Relaxed structures: VCo2NiSi2

In VCo2NiSi2, every Ni atom was replaced by Pd or Pt. Each began in the structure of VCo2NiSi2, and the atoms and the lattice relaxed within its symmetry.

VCo2NiSi2 (P21/m), relaxed in SCAN (VASP):
{"group": "P2_1/m", "cell": {"a": 5.56, "b": 3.511, "c": 6.852, "beta": 90.37}, "sites": [["Co", "2e", 0.1431, 0.75, 0.4386], ["Co", "2e", 0.3385, 0.25, 0.9354], ["Ni", "2e", 0.4627, 0.25, 0.3144], ["Si", "2e", 0.2647, 0.25, 0.6133], ["Si", "2e", 0.2763, 0.75, 0.1329], ["V", "2e", 0.0366, 0.75, 0.8158]]}

VCo2NiSi2 (P21/m), relaxed in PBE (CP2K):
{"group": "P2_1/m", "cell": {"a": 5.646, "b": 3.563, "c": 6.922, "beta": 90.12}, "sites": [["Co", "2e", 0.1437, 0.75, 0.4388], ["Co", "2e", 0.3409, 0.25, 0.936], ["Ni", "2e", 0.4647, 0.25, 0.315], ["Si", "2e", 0.2606, 0.25, 0.6147], ["Si", "2e", 0.2726, 0.75, 0.131], ["V", "2e", 0.0361, 0.75, 0.8175]]}

VCo2PdSi2 (P21/m), relaxed in PBE (CP2K):
{"group": "P2_1/m", "cell": {"a": 5.939, "b": 3.592, "c": 6.948, "beta": 90.47}, "sites": [["Co", "2e", 0.1357, 0.25, 0.5643], ["Co", "2e", 0.3429, 0.75, 0.0647], ["Pd", "2e", 0.4687, 0.75, 0.6761], ["Si", "2e", 0.2352, 0.75, 0.3777], ["Si", "2e", 0.2724, 0.25, 0.8756], ["V", "2e", 0.0275, 0.25, 0.174]]}

VCo2PtSi2 (P21/m), relaxed in SCAN (VASP):
{"group": "P2_1/m", "cell": {"a": 5.63, "b": 3.62, "c": 6.967, "beta": 90.87}, "sites": [["Co", "2e", 0.1446, 0.25, 0.5629], ["Co", "2e", 0.3327, 0.75, 0.0716], ["Pt", "2e", 0.4626, 0.75, 0.6918], ["Si", "2e", 0.2447, 0.75, 0.3849], ["Si", "2e", 0.2712, 0.25, 0.8769], ["V", "2e", 0.0313, 0.25, 0.1774]]}

VCo2PtSi2 (P21/m), relaxed in PBE (CP2K):
{"group": "P2_1/m", "cell": {"a": 5.748, "b": 3.673, "c": 7.008, "beta": 90.77}, "sites": [["Co", "2e", 0.1432, 0.25, 0.5631], ["Co", "2e", 0.3379, 0.75, 0.0681], ["Pt", "2e", 0.4659, 0.75, 0.6871], ["Si", "2e", 0.2402, 0.75, 0.3819], ["Si", "2e", 0.2672, 0.25, 0.879], ["V", "2e", 0.03, 0.25, 0.1791]]}

VCo2PdSi2 (P21/m), held on the lattice of VCo2NiSi2, relaxed in PBEsol (VASP):
{"group": "P2_1/m", "cell": {"a": 5.532, "b": 3.543, "c": 6.872, "beta": 90.2}, "sites": [["Co", "2e", 0.1432, 0.75, 0.4371], ["Co", "2e", 0.3385, 0.25, 0.935], ["Pd", "2e", 0.4665, 0.25, 0.316], ["Si", "2e", 0.2433, 0.25, 0.6199], ["Si", "2e", 0.2657, 0.75, 0.1225], ["V", "2e", 0.0303, 0.75, 0.8172]]}

VCo2PdSi2 (P21/m), held on the lattice of VCo2NiSi2, relaxed in PBE (CP2K):
{"group": "P2_1/m", "cell": {"a": 5.644, "b": 3.564, "c": 6.923, "beta": 90.12}, "sites": [["Co", "2e", 0.1415, 0.75, 0.4365], ["Co", "2e", 0.3406, 0.25, 0.9352], ["Pd", "2e", 0.4671, 0.25, 0.3187], ["Si", "2e", 0.2405, 0.25, 0.621], ["Si", "2e", 0.2665, 0.75, 0.1223], ["V", "2e", 0.0297, 0.75, 0.8193]]}
